Relaxed structures: FePt3

In FePt3, every Pt atom was replaced by Ni or Pd. Each began in the structure of FePt3, and the atoms and the lattice relaxed within its symmetry.

FePt3 (P4/mmm), spin-polarized, relaxed in PBEsol (VASP):
{"group": "P4/mmm", "cell": {"a": 3.866, "c": 3.825}, "sites": [["Fe", "1a", 0, 0, 0], ["Pt", "1c", 0.5, 0.5, 0], ["Pt", "2e", 0, 0.5, 0.5]]}

FePt3 (P4/mmm), spin-polarized, relaxed in rVV10 (our DFT code):
{"group": "P4/mmm", "cell": {"a": 3.957, "c": 3.911}, "sites": [["Fe", "1a", 0, 0, 0], ["Pt", "1c", 0.5, 0.5, 0], ["Pt", "2e", 0, 0.5, 0.5]]}

FePt3 (P4/mmm), spin-polarized, relaxed in OFR2 (VASP):
{"group": "P4/mmm", "cell": {"a": 3.875, "c": 3.837}, "sites": [["Fe", "1a", 0, 0, 0], ["Pt", "1c", 0.5, 0.5, 0], ["Pt", "2e", 0, 0.5, 0.5]]}

FePt3 (P4/mmm), spin-polarized, relaxed in HSE06 (our DFT code):
{"group": "P4/mmm", "cell": {"a": 3.902, "c": 3.846}, "sites": [["Fe", "1a", 0, 0, 0], ["Pt", "1c", 0.5, 0.5, 0], ["Pt", "2e", 0, 0.5, 0.5]]}

FeNi3 (P4/mmm), spin-polarized, not the ground state, relaxed in PBEsol (VASP):
{"group": "P4/mmm", "cell": {"a": 3.488, "c": 6.954}, "sites": [["Fe", "1a", 0, 0, 0], ["Fe", "1b", 0, 0, 0.5], ["Ni", "1c", 0.5, 0.5, 0], ["Ni", "1d", 0.5, 0.5, 0.5], ["Ni", "4i", 0, 0.5, 0.2496]]}

FeNi3 (P4/mmm), spin-polarized, not the ground state, relaxed in rVV10 (our DFT code):
{"group": "P4/mmm", "cell": {"a": 3.563, "c": 7.095}, "sites": [["Fe", "1a", 0, 0, 0], ["Fe", "1b", 0, 0, 0.5], ["Ni", "1c", 0.5, 0.5, 0], ["Ni", "1d", 0.5, 0.5, 0.5], ["Ni", "4i", 0, 0.5, 0.2493]]}

FePd3 (P4/mmm), spin-polarized, relaxed in PBEsol (VASP):
{"group": "P4/mmm", "cell": {"a": 3.833, "c": 3.803}, "sites": [["Fe", "1a", 0, 0, 0], ["Pd", "1c", 0.5, 0.5, 0], ["Pd", "2e", 0, 0.5, 0.5]]}

FePd3 (P4/mmm), spin-polarized, relaxed in rVV10 (our DFT code):
{"group": "P4/mmm", "cell": {"a": 3.929, "c": 3.89}, "sites": [["Fe", "1a", 0, 0, 0], ["Pd", "1c", 0.5, 0.5, 0], ["Pd", "2e", 0, 0.5, 0.5]]}

FePd3 (P4/mmm), spin-polarized, relaxed in OFR2 (VASP):
{"group": "P4/mmm", "cell": {"a": 3.854, "c": 3.786}, "sites": [["Fe", "1a", 0, 0, 0], ["Pd", "1c", 0.5, 0.5, 0], ["Pd", "2e", 0, 0.5, 0.5]]}

FePd3 (P4/mmm), spin-polarized, relaxed in r2SCAN (our DFT code):
{"group": "P4/mmm", "cell": {"a": 3.88, "c": 3.825}, "sites": [["Fe", "1a", 0, 0, 0], ["Pd", "1c", 0.5, 0.5, 0], ["Pd", "2e", 0, 0.5, 0.5]]}

FePd3 (P4/mmm), spin-polarized, relaxed in HSE06 (our DFT code):
{"group": "P4/mmm", "cell": {"a": 3.904, "c": 7.625}, "sites": [["Fe", "1a", 0, 0, 0], ["Fe", "1b", 0, 0, 0.5], ["Pd", "1c", 0.5, 0.5, 0], ["Pd", "1d", 0.5, 0.5, 0.5], ["Pd", "4i", 0, 0.5, 0.2496]]}

FeNi3 (P4/mmm), held on the lattice of FePt3, spin-polarized, relaxed in PBEsol (VASP):
{"group": "P4/mmm", "cell": {"a": 3.866, "c": 7.65}, "sites": [["Fe", "1a", 0, 0, 0], ["Fe", "1b", 0, 0, 0.5], ["Ni", "1c", 0.5, 0.5, 0], ["Ni", "1d", 0.5, 0.5, 0.5], ["Ni", "4i", 0, 0.5, 0.2449]]}

FeNi3 (P4/mmm), held on the lattice of FePt3, spin-polarized, relaxed in rVV10 (our DFT code):
{"group": "P4/mmm", "cell": {"a": 3.957, "c": 7.823}, "sites": [["Fe", "1a", 0, 0, 0], ["Fe", "1b", 0, 0, 0.5], ["Ni", "1c", 0.5, 0.5, 0], ["Ni", "1d", 0.5, 0.5, 0.5], ["Ni", "4i", 0, 0.5, 0.2429]]}

FeNi3 (P4/mmm), held on the lattice of FePt3, spin-polarized, relaxed in r2SCAN (our DFT code) (doubtful):
{"group": "P4/mmm", "cell": {"a": 3.902, "c": 7.699}, "sites": [["Fe", "1a", 0, 0, 0], ["Fe", "1b", 0, 0, 0.5], ["Ni", "1c", 0.5, 0.5, 0], ["Ni", "1d", 0.5, 0.5, 0.5], ["Ni", "4i", 0, 0.5, 0.2342]]}
